Cu3ScAl2SiSe8 (P-4)

This crystal was built from Cu3Ga3SiSe8 (P-4) by replacing Ga by Sc, then replacing 66.7% of the Sc by Al in an ordered pattern.

How was it computed?
Structure relaxed by r2SCAN in the program VASP. Also run on that structure: the hybrid HSE06 (VASP). Relaxed separately: PBEsol (GPAW).

Computing times, on virtual CPUs of a shared Intel Xeon server
Method | k-points | One run
r2SCAN (VASP) | 5×5×2 | not given
r2SCAN (GPAW) | 5×5×2 | 6 min on 8 CPUs
PBEsol (GPAW) | 5×5×2 | 4.1 min on 2 CPUs
MS2 (GPAW) | 5×5×2 | 7.1 min on 8 CPUs
TASK (GPAW) | 5×5×2 | 6.7 min on 4 CPUs
HSE06 (VASP) | 3×3×1 | not given
HSE03 (VASP) | 3×3×1 | not given
One run is the wall time to compute the 15-atom cell from scratch, at fixed geometry with those k-points, plus any analysis of its bands, orbitals and charges, which differs between methods.

Where are the atoms?
Tetragonal, P-4 (No. 81), with a = 5.621 Å, c = 10.902 Å
Si 1b (0, 0, 1/2)
Cu 1a (0, 0, 0), 2g (0, 1/2, 0.2650)
Sc 1c (1/2, 1/2, 0)
Al 2g (1/2, 0, 0.2660)
Se 4h (0.250, 0.248, 0.3924), 4h (0.756, 0.237, 0.1398)

Sc has 4 Se at 2.57 Å; Al has 4 Se at 2.40 to 2.41 Å; Si has 4 Se at 2.30 Å.

What does the calculation predict?
Property | r2SCAN | HSE06 | PBEsol
Band gap (eV) | 1.90 | 2.71 | 1.46
Formation energy (eV/atom) | −0.801 | n/a | −0.643
Volume per atom (Å³) | 22.96 | n/a | 22.49
Harmonic-mean electron mass (m_e) | n/a | n/a | 0.241
Harmonic-mean hole mass (m_e) | n/a | n/a | 0.94

In r2SCAN the gap is nearly direct; the valence edge is mainly Cu d and Se p. TASK in the program GPAW disagrees on the harmonic-mean electron mass, giving 1.267 m_e.

What is known of its stability?
At 0 K, the machine-learned potential PET-OMat-S finds no imaginary vibration in a supercell of 60 atoms. Its r2SCAN energy of mixing from Cu3Sc3SiSe8 and Cu3Al3SiSe8 in the P-4 structure is +6 meV/atom.